Tetragonal Na5Li3F8 from first principles

This crystal was derived from LiCl (Fm-3m) by replacing Cl by F, then replacing 62.5% of the Li by Na in an ordered pattern.

How was it computed?
The geometry is from PBEsol (ABINIT, 44 Ha cutoff) under symmetry constraints. Single-point runs followed with the hybrid HSE06@PBE (GPAW). Values from the machine-learned potential SevenNet-0+D3(BJ) follow a separate relaxation.

Computing times, on virtual CPUs of a shared server
Method | k-points | One run
PBEsol (ABINIT) | 6×6×6 | 3.1 min on 16 CPUs
mBJ (VASP) | 6×6×6 | not given
HSE06@PBE (GPAW) | 3×3×3 | not given
SevenNet-0+D3(BJ) | n/a | under 1 s on 1 CPU
One run is the wall time to compute the 16-atom cell from scratch, at fixed geometry with those k-points, plus any analysis of its bands, orbitals and charges, which differs between methods.

A machine-learned potential finds that this structure, once disturbed, distorts and gains at least 12 meV per atom.

What does the calculation predict?
Property | Method and value
Band gap (eV) | PBEsol gives 6.80, HSE06@PBE gives 9.10
Formation energy (eV/atom) | PBEsol gives −2.775, SevenNet-0+D3(BJ) gives −2.823
Volume per atom (Å³) | PBEsol gives 10.94, SevenNet-0+D3(BJ) gives 10.91

In PBEsol the gap is direct in this ordered cell; the valence edge is mainly F p; the conduction edge is mainly Na s and F s.

What is known of its stability?
At 0 K, SevenNet-0+D3(BJ) finds it unstable, with imaginary vibration at the zone centre (down to 82i cm⁻¹).

Where are the atoms?
The crystal is tetragonal (I4/mmm). Its primitive cell in extended XYZ format, in Å:
16
Lattice="0 4.432 4.4442 4.4442 0 4.4442 4.4442 4.432 0" pbc="T T T"
Na 0 0 0
Na 2.222 2.216 0
Na 2.222 0 2.222
Na 2.222 4.432 2.222
Na 4.444 4.432 4.444
Li 4.444 2.216 2.222
Li 0 2.216 2.222
Li 2.222 2.216 4.444
F 2.222 2.216 2.293
F 4.444 4.432 2.222
F 4.374 2.216 4.444
F 6.666 4.536 4.444
F 2.222 4.328 4.444
F 4.515 6.648 4.444
F 4.444 4.432 6.666
F 6.666 6.648 6.596